Relaxed structures: SrGa4O7

In SrGa4O7, one O atom in 14 (site 1 of 4) was replaced by P, S or Se. All runs used one cell of 24 atoms, in which the atoms and the lattice relaxed.

SrGa4O7 (C2/c), relaxed in r2SCAN (VASP):
{"group": "C2/c", "cell": {"a": 13.528, "b": 9.242, "c": 5.727, "beta": 105.85}, "sites": [["Ga", "8f", 0.1192, 0.4397, 0.7577], ["Ga", "8f", 0.1686, 0.0883, 0.7982], ["O", "4e", 0, 0.4645, 0.25], ["O", "8f", 0.1163, 0.0457, 0.054], ["O", "8f", 0.1205, 0.2574, 0.6458], ["O", "8f", 0.1886, 0.4372, 0.0932], ["Sr", "4e", 0, 0.1862, 0.25]]}

SrGa4O7 (C2/c), relaxed in PBEsol (VASP):
{"group": "C2/c", "cell": {"a": 13.505, "b": 9.212, "c": 5.711, "beta": 105.92}, "sites": [["Ga", "8f", 0.1189, 0.4395, 0.7559], ["Ga", "8f", 0.1683, 0.0883, 0.7982], ["O", "4e", 0, 0.4632, 0.25], ["O", "8f", 0.1154, 0.0464, 0.054], ["O", "8f", 0.1198, 0.2569, 0.643], ["O", "8f", 0.1885, 0.4365, 0.0925], ["Sr", "4e", 0, 0.1854, 0.25]]}

P substituting for O (site 1 of 4) in SrGa4O7 (C2/c), 1 in 14, spin-polarized, relaxed in r2SCAN (VASP):
24
Lattice="-1.5298 0 5.3928 7.0763 -4.7815 0.1226 7.0763 4.7815 0.1226" pbc="T T T"
O 1.478 -0.436 0.27
O 9.72 0.56 0.732
O 8.564 -2.369 0.955
Ga 11.475 0.812 1.347
Ga 4.975 -0.638 1.446
Ga 8.413 -0.638 1.495
O 6.694 0.153 1.471
Sr 6.694 2.979 1.471
Ga 1.913 0.812 1.595
O 4.824 -2.369 1.986
O 3.668 0.56 2.21
O 11.91 -0.436 2.671
O 0.808 0.41 3.001
O 8.98 -0.43 3.292
O 8.031 2.411 3.582
Ga 10.664 -0.803 3.988
Ga 4.002 0.75 4.066
Sr 5.929 -3.303 4.167
P 5.929 -0.367 4.167
Ga 1.194 -0.803 4.346
Ga 7.856 0.75 4.268
O 3.827 2.411 4.753
O 2.878 -0.43 5.042
O 11.049 0.41 5.333

P substituting for O (site 1 of 4) in SrGa4O7 (C2/c), 1 in 14, spin-polarized, relaxed in PBEsol (VASP):
24
Lattice="-1.5317 0 5.3606 7.0676 -4.7756 0.1169 7.0676 4.7756 0.1169" pbc="T T T"
O 1.468 -0.438 0.262
O 9.706 0.569 0.714
O 8.549 -2.372 0.916
Ga 11.458 0.814 1.334
Ga 4.969 -0.643 1.453
Ga 8.401 -0.643 1.461
O 6.685 0.16 1.457
Sr 6.685 3.004 1.457
Ga 1.911 0.814 1.581
O 4.82 -2.372 1.998
O 3.663 0.569 2.2
O 11.901 -0.438 2.652
O 0.793 0.41 2.975
O 8.963 -0.439 3.261
O 8.01 2.414 3.533
Ga 10.646 -0.803 3.959
Sr 5.919 -3.31 4.137
P 5.919 -0.389 4.137
Ga 4.002 0.756 4.055
Ga 7.836 0.756 4.219
Ga 1.192 -0.803 4.315
O 3.827 2.414 4.742
O 2.874 -0.439 5.014
O 11.045 0.41 5.3

S substituting for O (site 1 of 4) in SrGa4O7 (C2/c), 1 in 14, relaxed in r2SCAN (VASP):
24
Lattice="-1.6121 0 5.488 6.9853 -4.7391 -0.0056 6.9853 4.7391 -0.0056" pbc="T T T"
O 1.467 -0.415 0.258
O 9.561 0.545 0.503
O 8.399 -2.334 0.832
Ga 11.316 0.819 1.115
Ga 8.2 -0.575 1.287
Ga 4.965 -0.575 1.446
O 6.582 0.352 1.366
Sr 6.582 2.964 1.366
Ga 1.848 0.819 1.618
O 4.766 -2.334 1.901
O 3.603 0.545 2.23
O 11.697 -0.415 2.475
O 0.762 0.391 3.04
O 8.774 -0.448 3.121
O 7.752 2.369 3.536
Ga 10.467 -0.811 3.797
Sr 5.776 -3.292 4.11
S 5.776 -0.459 4.11
Ga 3.883 0.677 4.092
Ga 7.669 0.677 4.129
Ga 1.085 -0.811 4.424
O 3.8 2.369 4.685
O 2.778 -0.448 5.1
O 10.791 0.391 5.181

S substituting for O (site 1 of 4) in SrGa4O7 (C2/c), 1 in 14, relaxed in PBEsol (VASP):
24
Lattice="-1.6153 0 5.4621 6.9738 -4.7268 -0.0131 6.9738 4.7268 -0.0131" pbc="T T T"
O 1.456 -0.421 0.255
O 9.543 0.552 0.477
O 8.377 -2.336 0.793
Ga 11.296 0.818 1.095
Ga 8.18 -0.578 1.249
O 6.57 0.364 1.352
Sr 6.57 2.973 1.352
Ga 4.96 -0.578 1.456
Ga 1.844 0.818 1.61
O 4.763 -2.336 1.912
O 3.597 0.552 2.227
O 11.684 -0.421 2.45
O 0.747 0.395 3.024
O 8.754 -0.458 3.084
O 7.733 2.37 3.487
Ga 10.446 -0.81 3.766
Sr 5.762 -3.292 4.083
S 5.762 -0.472 4.083
Ga 3.874 0.68 4.09
Ga 7.65 0.68 4.077
Ga 1.079 -0.81 4.401
O 3.791 2.37 4.68
O 2.77 -0.458 5.083
O 10.778 0.395 5.143

Se substituting for O (site 1 of 4) in SrGa4O7 (C2/c), 1 in 14, relaxed in r2SCAN (VASP):
24
Lattice="-1.6069 0 5.4974 7.0404 -4.7683 0.0167 7.0404 4.7683 0.0167" pbc="T T T"
O 1.468 -0.418 0.266
O 9.66 0.541 0.544
O 8.464 -2.354 0.888
Ga 11.416 0.818 1.155
Ga 8.266 -0.581 1.319
O 6.639 0.356 1.391
Sr 6.639 2.962 1.391
Ga 5.012 -0.581 1.463
Ga 1.861 0.818 1.627
O 4.814 -2.354 1.894
O 3.618 0.541 2.238
O 11.81 -0.418 2.516
O 8.883 -0.415 3.141
O 0.786 0.386 3.061
O 7.85 2.401 3.576
Ga 10.562 -0.81 3.829
Sr 5.835 -3.38 4.14
Se 5.835 -0.497 4.14
Ga 3.864 0.712 4.099
Ga 7.807 0.712 4.181
Ga 1.109 -0.81 4.45
O 3.82 2.401 4.704
O 2.788 -0.415 5.138
O 10.884 0.386 5.219

Se substituting for O (site 1 of 4) in SrGa4O7 (C2/c), 1 in 14, relaxed in PBEsol (VASP):
24
Lattice="-1.6079 0 5.4716 7.0293 -4.7562 0.012 7.0293 4.7562 0.012" pbc="T T T"
O 1.455 -0.424 0.263
O 9.645 0.548 0.527
O 8.44 -2.356 0.85
Ga 11.4 0.818 1.141
Ga 8.248 -0.584 1.289
O 6.627 0.369 1.38
Sr 6.627 2.966 1.38
Ga 5.007 -0.584 1.471
Ga 1.855 0.818 1.618
O 4.815 -2.356 1.91
O 3.61 0.548 2.233
O 11.8 -0.424 2.497
O 0.772 0.392 3.046
O 8.865 -0.426 3.111
O 7.834 2.401 3.53
Ga 10.544 -0.809 3.804
Sr 5.823 -3.379 4.116
Se 5.823 -0.507 4.116
Ga 3.854 0.716 4.094
Ga 7.793 0.716 4.137
Ga 1.103 -0.809 4.428
O 3.813 2.401 4.702
O 2.782 -0.426 5.12
O 10.874 0.392 5.185
